Crystal record: La2CoSn (Pnma)

This crystal was derived from La2NiSb (Pnma) by replacing Sb by Sn, then replacing Ni by Co.

Method
The geometry is from PBEsol (our DFT code, 420 eV cutoff) under symmetry constraints. Single-point runs followed with the hybrid HSE06 (our DFT code). Values from the machine-learned potential MACE-MPA-0 follow a separate relaxation.

Computing times, on virtual CPUs of a shared AMD EPYC server
Method | k-points | One run
PBEsol (our DFT code) | 4×7×3 | 1.8 min on 2 CPUs
r2SCAN (VASP) | 4×7×3 | not given
HSE06 (our DFT code) | 4×7×3 | 4.4 min on 16 CPUs
HSE12s (our DFT code) | 4×7×3 | 6.8 min on 16 CPUs
MACE-MPA-0 | n/a | under 1 s on 1 CPU
One run is the wall time to compute the 16-atom cell from scratch, at fixed geometry with those k-points, plus any analysis of its bands, orbitals and charges, which differs between methods.

HSE06 tends to make a metal's bands too wide and its moments too large, so a GGA is often nearer to measurement. Bulk La2CoSn was computed with parallel spins. At its relaxed geometry under PBEsol, one antiparallel start ends within 15 meV per magnetic atom, so the true order is left open.

Structure
The crystal is orthorhombic (Pnma). Its primitive cell in POSCAR format:
La2CoSn
1.0
0 0 -8.487
0 4.2805 0
11.7812 0 0
Co Sn La
4 4 8
Direct
0.9329 0.25 0.0162
0.0671 0.75 0.9838
0.5671 0.75 0.5162
0.4329 0.25 0.4838
0.6776 0.25 0.1537
0.3224 0.75 0.8463
0.8224 0.75 0.6537
0.1776 0.25 0.3463
0.5298 0.25 0.694
0.4702 0.75 0.306
0.9702 0.75 0.194
0.0298 0.25 0.806
0.7899 0.25 0.4416
0.2101 0.75 0.5584
0.7101 0.75 0.9416
0.2899 0.25 0.0584

Stability
At 0 K, MACE-MPA-0 finds no imaginary vibration in a supercell of 32 atoms.

Properties
Property | PBEsol | HSE06 | MACE-MPA-0
Formation energy (eV/atom) | −0.485 | n/a | −0.514
Spin moment per atom (μB) | 0.14 | 0.23 | n/a
Volume per atom (Å³) | 26.75 | n/a | 27.96
Bulk modulus (GPa) | n/a | n/a | 44

It has no band gap in PBEsol, and the states at the Fermi level are mainly La d and Co d. It has none in HSE06 or HSE12s either.